Relaxed structures: Ni3Al4

The amount of Au in Ni3Al4 was varied, by putting it in place of one Ni atom (next to 3 Al and 9 Ni) in cells of 28 and 14 atoms. In each cell the atoms and the lattice relaxed.

Ni3Al4 (R-3m), relaxed in r2SCAN (VASP):
{"group": "R-3m", "cell": {"a": 2.732, "c": 42.083}, "sites": [["Al", "6c", 0, 0, 0.2888], ["Al", "6c", 0, 0, 0.4334], ["Ni", "3a", 0, 0, 0], ["Ni", "6c", 0, 0, 0.1436]]}

Ni3Al4 (R-3m), relaxed in PW91 (SIESTA):
{"group": "R-3m", "cell": {"a": 2.768, "c": 42.461}, "sites": [["Al", "6c", 0, 0, 0.2889], ["Al", "6c", 0, 0, 0.4333], ["Ni", "3a", 0, 0, 0], ["Ni", "6c", 0, 0, 0.1435]]}

Au substituting for Ni (next to 3 Al and 9 Ni) in Ni3Al4 (R-3m), 8.33% Au, relaxed in PBEsol (VASP):
{"group": "R3m", "cell": {"a": 5.516, "c": 42.364}, "sites": [["Al", "3a", 0, 0, 0.2888], ["Al", "3a", 0, 0, 0.4336], ["Al", "3a", 0, 0, 0.5689], ["Al", "3a", 0, 0, 0.7097], ["Al", "9b", 0.0002, 0.5001, 0.5663], ["Al", "9b", 0.0083, 0.5042, 0.4318], ["Al", "9b", 0.1671, 0.3342, 0.0439], ["Al", "9b", 0.1671, 0.3343, 0.6227], ["Au", "3a", 0, 0, 0.1454], ["Ni", "3a", 0, 0, 0.0001], ["Ni", "3a", 0, 0, 0.8565], ["Ni", "9b", 0.0017, 0.5009, 0.9997], ["Ni", "9b", 0.1687, 0.3373, 0.4767], ["Ni", "9b", 0.178, 0.356, 0.1912]]}

Au substituting for Ni (next to 3 Al and 9 Ni) in Ni3Al4 (R-3m), 8.33% Au, relaxed in r2SCAN (VASP):
{"group": "R3m", "cell": {"a": 5.501, "c": 42.463}, "sites": [["Al", "3a", 0, 0, 0.2902], ["Al", "3a", 0, 0, 0.431], ["Al", "3a", 0, 0, 0.5669], ["Al", "3a", 0, 0, 0.7112], ["Al", "9b", 0.0007, 0.5004, 0.2894], ["Al", "9b", 0.0008, 0.5004, 0.7107], ["Al", "9b", 0.1668, 0.3337, 0.7666], ["Al", "9b", 0.1708, 0.3415, 0.9018], ["Au", "3a", 0, 0, 0.8549], ["Ni", "3a", 0, 0, 0.1433], ["Ni", "3a", 0, 0, 0], ["Ni", "9b", 0.0033, 0.5017, 0.8569], ["Ni", "9b", 0.0205, 0.5103, 0.1419], ["Ni", "9b", 0.1674, 0.3348, 0.3336]]}

Au substituting for Ni (next to 3 Al and 9 Ni) in Ni3Al4 (R-3m), 8.33% Au, relaxed in PW91 (SIESTA):
{"group": "R3m", "cell": {"a": 5.583, "c": 42.775}, "sites": [["Al", "3a", 0, 0, 0.2904], ["Al", "3a", 0, 0, 0.4307], ["Al", "3a", 0, 0, 0.5667], ["Al", "3a", 0, 0, 0.7112], ["Al", "9b", 0.001, 0.5005, 0.2894], ["Al", "9b", 0.001, 0.5005, 0.7107], ["Al", "9b", 0.1668, 0.3335, 0.7666], ["Al", "9b", 0.1712, 0.3424, 0.902], ["Au", "3a", 0, 0, 0.8545], ["Ni", "3a", 0, 0, 0.1433], ["Ni", "3a", 0, 0, 0.9999], ["Ni", "9b", 0.0049, 0.5024, 0.857], ["Ni", "9b", 0.0226, 0.5113, 0.1417], ["Ni", "9b", 0.1676, 0.3353, 0.3336]]}

Au substituting for Ni (next to 3 Al and 9 Ni) in Ni3Al4 (R-3m), 16.7% Au, relaxed in PBEsol (VASP):
14
Lattice="2.7854 0 0 1.3927 -2.4122 0 0 -1.6082 -28.368" pbc="T T T"
Al 2.785 -3.216 -26.649
Al 1.393 -2.412 -24.314
Ni 2.785 -1.608 -22.521
Au 2.785 -3.216 -20.349
Al 1.393 -2.412 -18.162
Al 2.785 -1.608 -15.843
Ni 1.393 -0.804 -14.005
Al 1.393 -2.412 -12.155
Al 2.785 -1.608 -9.824
Ni 1.393 -0.804 -8.019
Ni 1.393 -2.412 -6.124
Al 2.785 -1.608 -4.317
Al 1.393 -0.804 -1.98
Ni 1.393 -2.412 -0.13

Au substituting for Ni (next to 3 Al and 9 Ni) in Ni3Al4 (R-3m), 16.7% Au, relaxed in r2SCAN (VASP):
14
Lattice="2.779 0 0 1.3895 -2.4067 0 0 -1.6045 -28.4591" pbc="T T T"
Al 2.779 -3.209 -26.737
Al 1.39 -2.407 -24.412
Ni 2.779 -1.604 -22.615
Au 2.779 -3.209 -20.408
Al 1.39 -2.407 -18.199
Al 2.779 -1.604 -15.891
Ni 1.39 -0.802 -14.044
Al 1.39 -2.407 -12.187
Al 2.779 -1.604 -9.861
Ni 1.39 -0.802 -8.049
Ni 1.39 -2.407 -6.135
Al 2.779 -1.604 -4.321
Al 1.39 -0.802 -1.992
Ni 1.39 -2.407 -0.134

Au substituting for Ni (next to 3 Al and 9 Ni) in Ni3Al4 (R-3m), 16.7% Au, relaxed in PW91 (SIESTA):
14
Lattice="2.8187 0 0 1.4093 -2.4411 0 0 -1.6274 -28.6714" pbc="T T T"
Al 2.819 -3.255 -26.94
Al 1.409 -2.441 -24.6
Ni 2.819 -1.627 -22.794
Au 2.819 -3.255 -20.575
Al 1.409 -2.441 -18.334
Al 2.819 -1.627 -15.999
Ni 1.409 -0.814 -14.142
Al 1.409 -2.441 -12.272
Al 2.819 -1.627 -9.936
Ni 1.409 -0.814 -8.114
Ni 1.409 -2.441 -6.17
Al 2.819 -1.627 -4.346
Al 1.409 -0.814 -2.005
Ni 1.409 -2.441 -0.137
